Relaxed structures: Ta2NbMo8

Films of Ta2NbMo8 with (001) faces were cut to different thicknesses. Each has the bulk's composition, and bare surfaces. Indices refer to the conventional cell of the ordered crystal (C2/m). The in-plane lattice was held at the bulk's, and all atoms relaxed.

Ta2NbMo8 (C2/m), relaxed in PBEsol:
{"group": "C2/m", "cell": {"a": 16.151, "b": 3.163, "c": 7.087, "beta": 105.39}, "sites": [["Mo", "4i", 0.0454, 0.5, 0.7236], ["Mo", "4i", 0.0894, 0, 0.4533], ["Mo", "4i", 0.1361, 0.5, 0.1807], ["Mo", "4i", 0.1805, 0, 0.9122], ["Nb", "2a", 0, 0, 0], ["Ta", "4i", 0.2265, 0.5, 0.6413]]}

The (001) surface of Ta2NbMo8 (C2/m), 6.8 Å film, relaxed in r2SCAN:
11
Lattice="3.1852 0 0 -1.5926 8.1299 0 0 0 19.1953" pbc="T T F"
Mo 1.593 5.743 6.674
Ta 1.593 2.506 7.29
Mo 0 7.408 7.604
Mo 0 4.355 8.358
Mo 0 1.204 8.933
Nb 1.593 6.236 9.598
Mo 1.593 3.138 10.262
Mo 0 8.116 10.837
Mo 0 5.063 11.591
Ta 0 1.835 11.906
Mo 1.593 6.729 12.521

The (001) surface of Ta2NbMo8 (C2/m), 6.8 Å film, relaxed in PBEsol:
11
Lattice="3.1634 0 0 -1.5817 8.0755 0 0 0 19.1953" pbc="T T F"
Mo 1.582 5.698 6.708
Ta 1.582 2.484 7.286
Mo 0 7.377 7.631
Mo 0 4.325 8.366
Mo 0 1.193 8.939
Nb 1.582 6.194 9.598
Mo 1.582 3.119 10.256
Mo 0 8.062 10.83
Mo 0 5.01 11.564
Ta 0 1.828 11.909
Mo 1.582 6.69 12.487

The (001) surface of Ta2NbMo8 (C2/m), 13.7 Å film, relaxed in r2SCAN:
22
Lattice="3.1852 0 0 -1.5926 8.1299 0 0 0 26.0286" pbc="T T F"
Mo 1.593 5.766 6.651
Ta 1.593 2.491 7.244
Mo 0 7.415 7.622
Mo 0 4.375 8.324
Mo 0 1.227 8.926
Nb 1.593 6.245 9.601
Mo 1.593 3.152 10.181
Mo 1.593 0.004 10.816
Mo 0 4.981 11.492
Ta 0 1.869 12.036
Mo 1.593 6.83 12.697
Mo 1.593 3.747 13.332
Ta 1.593 0.578 13.993
Mo 0 5.596 14.537
Mo 0 2.443 15.213
Mo 1.593 7.425 15.847
Nb 1.593 4.332 16.428
Mo 1.593 1.22 17.102
Mo 0 6.202 17.705
Mo 0 3.162 18.407
Ta 1.593 8.086 18.784
Mo 1.593 4.81 19.377

The (001) surface of Ta2NbMo8 (C2/m), 13.7 Å film, relaxed in PBEsol:
22
Lattice="3.1634 0 0 -1.5817 8.0755 0 0 0 26.0286" pbc="T T F"
Mo 1.582 5.709 6.706
Ta 1.582 2.466 7.266
Mo 0 7.37 7.67
Mo 0 4.34 8.361
Mo 0 1.211 8.952
Nb 1.582 6.2 9.624
Mo 1.582 3.124 10.202
Mo 1.582 0.001 10.83
Mo 0 4.948 11.502
Ta 0 1.856 12.047
Mo 1.582 6.785 12.701
Mo 1.582 3.721 13.328
Ta 1.582 0.575 13.982
Mo 0 5.558 14.527
Mo 0 2.429 15.199
Mo 1.582 7.382 15.826
Nb 1.582 4.307 16.404
Mo 1.582 1.219 17.076
Mo 0 6.166 17.668
Mo 0 3.137 18.358
Ta 1.582 8.04 18.762
Mo 1.582 4.797 19.323

The (001) surface of Ta2NbMo8 (C2/m), 20.5 Å film, relaxed in r2SCAN:
33
Lattice="3.1852 0 0 -1.5926 8.1299 0 0 0 32.8618" pbc="T T F"
Mo 1.593 5.768 6.63
Ta 1.593 2.493 7.216
Mo 0 7.418 7.598
Mo 0 4.376 8.298
Mo 0 1.229 8.901
Nb 1.593 6.245 9.58
Mo 1.593 3.153 10.157
Mo 1.593 0.006 10.787
Mo 0 4.986 11.47
Ta 0 1.876 12.005
Mo 1.593 6.835 12.677
Mo 1.593 3.751 13.312
Ta 1.593 0.58 13.957
Mo 0 5.611 14.529
Mo 0 2.469 15.181
Mo 1.593 7.44 15.833
Nb 1.593 4.341 16.431
Mo 1.593 1.243 17.028
Mo 0 6.214 17.681
Mo 0 3.072 18.333
Ta 1.593 8.102 18.904
Mo 1.593 4.932 19.549
Mo 1.593 1.848 20.184
Ta 0 6.806 20.857
Mo 0 3.697 21.391
Mo 0 0.547 22.075
Mo 1.593 5.529 22.705
Nb 1.593 2.438 23.282
Mo 0 7.454 23.961
Mo 0 4.306 24.564
Mo 0 1.265 25.263
Ta 1.593 6.19 25.646
Mo 1.593 2.915 26.232

The (001) surface of Ta2NbMo8 (C2/m), 20.5 Å film, relaxed in PBEsol:
33
Lattice="3.1634 0 0 -1.5817 8.0755 0 0 0 32.8618" pbc="T T F"
Mo 1.582 5.716 6.708
Ta 1.582 2.473 7.262
Mo 0 7.376 7.67
Mo 0 4.345 8.359
Mo 0 1.217 8.951
Nb 1.582 6.201 9.628
Mo 1.582 3.126 10.201
Mo 1.582 0.004 10.824
Mo 0 4.952 11.502
Ta 0 1.861 12.041
Mo 1.582 6.787 12.704
Mo 1.582 3.723 13.332
Ta 1.582 0.574 13.974
Mo 0 5.568 14.543
Mo 0 2.453 15.192
Mo 1.582 7.391 15.834
Nb 1.582 4.312 16.431
Mo 1.582 1.234 17.028
Mo 0 6.171 17.67
Mo 0 3.056 18.319
Ta 1.582 8.05 18.888
Mo 1.582 4.902 19.53
Mo 1.582 1.838 20.158
Ta 0 6.763 20.821
Mo 0 3.673 21.36
Mo 0 0.545 22.037
Mo 1.582 5.499 22.66
Nb 1.582 2.423 23.234
Mo 0 7.408 23.911
Mo 0 4.28 24.503
Mo 0 1.248 25.192
Ta 1.582 6.152 25.6
Mo 1.582 2.908 26.154
